Relaxed structures: LiBiSeTe

A uniaxial stress strained LiBiSeTe along [001]. Positive strain is tensile. Indices refer to the conventional cell of the ordered crystal (Pmn21). The atoms and the rest of the lattice relaxed, so that the only stress is the imposed one.

LiBiSeTe (Pmn21), +1% uniaxial strain along [001], relaxed in PBEsol (VASP):
{"group": "Pmn2_1", "cell": {"a": 4.442, "b": 11.519, "c": 4.215}, "sites": [["Bi", "2a", 0, 0.1912, 0.3086], ["Li", "2a", 0, 0.5172, 0.3907], ["Se", "2a", 0, 0.3828, 0.9005], ["Te", "2a", 0, 0.9038, 0.4002]]}

LiBiSeTe (Pmn21), +2% uniaxial strain along [001], relaxed in PBEsol (VASP):
{"group": "Pmn2_1", "cell": {"a": 4.423, "b": 11.532, "c": 4.257}, "sites": [["Bi", "2a", 0, 0.1918, 0.3023], ["Li", "2a", 0, 0.5153, 0.3941], ["Se", "2a", 0, 0.3835, 0.904], ["Te", "2a", 0, 0.9041, 0.3996]]}

LiBiSeTe (Pmn21), +3% uniaxial strain along [001], relaxed in PBEsol (VASP):
{"group": "Pmn2_1", "cell": {"a": 4.403, "b": 11.562, "c": 4.299}, "sites": [["Bi", "2a", 0, 0.1923, 0.2946], ["Li", "2a", 0, 0.5132, 0.3986], ["Se", "2a", 0, 0.3843, 0.9089], ["Te", "2a", 0, 0.9044, 0.3979]]}

LiBiSeTe (Pmn21), +3% uniaxial strain along [001], other dimensions held, relaxed in PBEsol (VASP):
{"group": "Pmn2_1", "cell": {"a": 4.462, "b": 11.511, "c": 4.299}, "sites": [["Bi", "2a", 0, 0.1916, 0.2953], ["Li", "2a", 0, 0.5155, 0.3965], ["Se", "2a", 0, 0.3846, 0.9076], ["Te", "2a", 0, 0.9037, 0.4006]]}
